Relaxed structures: LaSnSe

Films of LaSnSe with (100) faces were cut to different thicknesses. Each has the bulk's composition, and bare surfaces. Indices refer to the conventional cell of the ordered crystal (P4/nmm). The in-plane lattice was held at the bulk's, and all atoms relaxed.

LaSnSe (P4/nmm), relaxed in PBEsol:
{"group": "P4/nmm", "origin": 2, "cell": {"a": 4.18, "c": 9.397}, "sites": [["La", "2c", 0.25, 0.25, 0.6944], ["Se", "2c", 0.25, 0.25, 0.3699], ["Sn", "2a", 0.25, 0.75, 0]]}

LaSnSe (P4/nmm), relaxed in r2SCAN+SOC:
{"group": "P4/nmm", "origin": 2, "cell": {"a": 4.223, "c": 9.634}, "sites": [["La", "2c", 0.25, 0.25, 0.6965], ["Se", "2c", 0.25, 0.25, 0.3743], ["Sn", "2a", 0.25, 0.75, 0]]}

The (100) surface of LaSnSe (P4/nmm), 4.2 Å film, relaxed in r2SCAN:
6
Lattice="4.2221 0 0 0 9.643 0 0 0 15.0899" pbc="T T F"
Se 0 4.531 5.855
Sn 2.111 8.967 6.961
La 2.111 3.074 7.184
La 0 6.569 7.906
Sn 0 0.676 8.129
Se 2.111 5.112 9.235

The (100) surface of LaSnSe (P4/nmm), 4.2 Å film, relaxed in PBEsol:
6
Lattice="4.1798 0 0 0 9.3969 0 0 0 15.0899" pbc="T T F"
Se 0 4.528 5.859
Sn 2.09 8.702 6.967
La 2.09 2.999 7.073
La 0 6.398 8.016
Sn 0 0.695 8.123
Se 2.09 4.868 9.231

The (100) surface of LaSnSe (P4/nmm), 4.2 Å film, relaxed in r2SCAN+SOC:
6
Lattice="4.2225 0 0 0 9.6345 0 0 0 15.0899" pbc="T T F"
Se 0 4.525 5.855
Sn 2.111 8.962 6.956
La 2.111 3.07 7.185
La 0 6.565 7.905
Sn 0 0.672 8.134
Se 2.111 5.109 9.235

The (100) surface of LaSnSe (P4/nmm), 8.4 Å film, relaxed in r2SCAN:
12
Lattice="4.2221 0 0 0 9.643 0 0 0 19.2698" pbc="T T F"
Se 0 3.826 6.232
Sn 2.111 9.163 6.707
La 0 6.617 6.813
La 2.111 3.021 8.148
Sn 0 0.361 8.389
Se 2.111 6.074 8.801
Se 0 3.569 10.468
Sn 2.111 9.282 10.88
La 0 6.622 11.122
La 2.111 3.026 12.457
Sn 0 0.48 12.563
Se 2.111 5.817 13.038

The (100) surface of LaSnSe (P4/nmm), 8.4 Å film, relaxed in PBEsol:
12
Lattice="4.1798 0 0 0 9.3969 0 0 0 19.2698" pbc="T T F"
Se 0 3.585 6.296
La 0 6.348 6.802
Sn 2.09 8.859 6.751
La 2.09 2.891 8.254
Sn 0 0.308 8.47
Se 2.09 5.929 8.797
Se 0 3.468 10.473
Sn 2.09 9.089 10.8
La 0 6.506 11.016
Sn 0 0.538 12.518
La 2.09 3.049 12.468
Se 2.09 5.812 12.973

The (100) surface of LaSnSe (P4/nmm), 8.4 Å film, relaxed in r2SCAN+SOC:
12
Lattice="4.2225 0 0 0 9.6345 0 0 0 19.2698" pbc="T T F"
Se 0 3.822 6.234
Sn 2.111 9.163 6.682
La 0 6.613 6.817
La 2.111 3.013 8.148
Sn 0 0.341 8.386
Se 2.111 6.068 8.802
Se 0 3.567 10.467
Sn 2.111 9.294 10.884
La 0 6.622 11.122
La 2.111 3.022 12.452
Sn 0 0.471 12.588
Se 2.111 5.813 13.035

The (100) surface of LaSnSe (P4/nmm), 12.5 Å film, relaxed in r2SCAN:
18
Lattice="4.2221 0 0 0 9.643 0 0 0 23.4497" pbc="T T F"
Se 0 3.715 6.3
La 0 6.505 6.733
Sn 2.111 9.256 6.665
La 2.111 2.942 8.288
Sn 0 0.198 8.515
Se 2.111 6.02 8.681
Se 0 3.61 10.545
Sn 2.111 9.463 10.632
La 0 6.717 10.871
La 2.111 2.926 12.579
Sn 0 0.18 12.818
Se 2.111 6.033 12.905
Se 0 3.623 14.768
Sn 2.111 9.445 14.935
La 0 6.701 15.161
La 2.111 3.138 16.717
Sn 0 0.387 16.784
Se 2.111 5.928 17.15

The (100) surface of LaSnSe (P4/nmm), 12.5 Å film, relaxed in PBEsol:
18
Lattice="4.1798 0 0 0 9.3969 0 0 0 23.4497" pbc="T T F"
Se 0 3.489 6.354
La 0 6.245 6.722
Sn 2.09 8.873 6.781
La 2.09 2.855 8.389
Sn 0 0.267 8.568
Se 2.09 5.912 8.688
Se 0 3.494 10.559
Sn 2.09 9.19 10.669
La 0 6.532 10.84
La 2.09 2.865 12.61
Sn 0 0.207 12.78
Se 2.09 5.903 12.891
Se 0 3.485 14.761
Sn 2.09 9.13 14.882
La 0 6.542 15.061
Sn 0 0.524 16.668
La 2.09 3.152 16.728
Se 2.09 5.908 17.096

The (100) surface of LaSnSe (P4/nmm), 12.5 Å film, relaxed in r2SCAN+SOC:
18
Lattice="4.2225 0 0 0 9.6345 0 0 0 23.4497" pbc="T T F"
Se 0 3.721 6.303
Sn 2.111 9.279 6.642
La 0 6.517 6.739
La 2.111 2.937 8.279
Sn 0 0.165 8.518
Se 2.111 6.015 8.685
Se 0 3.603 10.541
Sn 2.111 9.446 10.634
La 0 6.707 10.872
La 2.111 2.927 12.578
Sn 0 0.188 12.816
Se 2.111 6.032 12.909
Se 0 3.619 14.765
Sn 2.111 9.47 14.932
La 0 6.697 15.171
La 2.111 3.117 16.711
Sn 0 0.355 16.808
Se 2.111 5.913 17.147

The (100) surface of LaSnSe (P4/nmm), 16.7 Å film, relaxed in r2SCAN:
24
Lattice="4.2221 0 0 0 9.643 0 0 0 27.6295" pbc="T T F"
Se 0 3.646 6.297
La 0 6.431 6.644
Sn 2.111 9.085 6.732
La 2.111 2.933 8.336
Sn 0 0.227 8.47
Se 2.111 6.025 8.622
Se 0 3.611 10.544
Sn 2.111 9.433 10.695
La 0 6.703 10.776
La 2.111 2.937 12.66
Sn 0 0.225 12.802
Se 2.111 6.022 12.82
Se 0 3.621 14.809
Sn 2.111 9.418 14.827
La 0 6.706 14.969
Sn 0 0.21 16.935
La 2.111 2.94 16.853
Se 2.111 6.032 17.086
Se 0 3.619 19.007
Sn 2.111 9.416 19.16
La 0 6.71 19.294
Sn 0 0.558 20.898
La 2.111 3.212 20.985
Se 2.111 5.997 21.333

The (100) surface of LaSnSe (P4/nmm), 16.7 Å film, relaxed in PBEsol:
24
Lattice="4.1798 0 0 0 9.3969 0 0 0 27.6295" pbc="T T F"
Se 0 3.443 6.382
La 0 6.201 6.691
Sn 2.09 8.788 6.837
La 2.09 2.83 8.43
Sn 0 0.224 8.572
Se 2.09 5.894 8.662
Se 0 3.485 10.581
Sn 2.09 9.169 10.732
La 0 6.52 10.783
La 2.09 2.876 12.694
Sn 0 0.225 12.809
Se 2.09 5.904 12.826
Se 0 3.493 14.803
Sn 2.09 9.172 14.821
La 0 6.521 14.936
La 2.09 2.877 16.846
Sn 0 0.227 16.897
Se 2.09 5.912 17.049
Se 0 3.503 18.968
Sn 2.09 9.173 19.057
La 0 6.567 19.2
Sn 0 0.609 20.792
La 2.09 3.195 20.939
Se 2.09 5.954 21.248

The (100) surface of LaSnSe (P4/nmm), 16.7 Å film, relaxed in r2SCAN+SOC:
24
Lattice="4.2225 0 0 0 9.6345 0 0 0 27.6295" pbc="T T F"
Se 0 3.666 6.3
La 0 6.455 6.655
Sn 2.111 9.118 6.692
La 2.111 2.938 8.328
Sn 0 0.222 8.456
Se 2.111 6.025 8.632
Se 0 3.606 10.547
Sn 2.111 9.441 10.681
La 0 6.698 10.781
La 2.111 2.931 12.657
Sn 0 0.2 12.798
Se 2.111 6.019 12.824
Se 0 3.615 14.805
Sn 2.111 9.434 14.831
La 0 6.703 14.972
La 2.111 2.936 16.848
Sn 0 0.194 16.949
Se 2.111 6.028 17.082
Se 0 3.61 18.998
Sn 2.111 9.413 19.173
La 0 6.696 19.301
Sn 0 0.517 20.937
La 2.111 3.179 20.975
Se 2.111 5.968 21.329
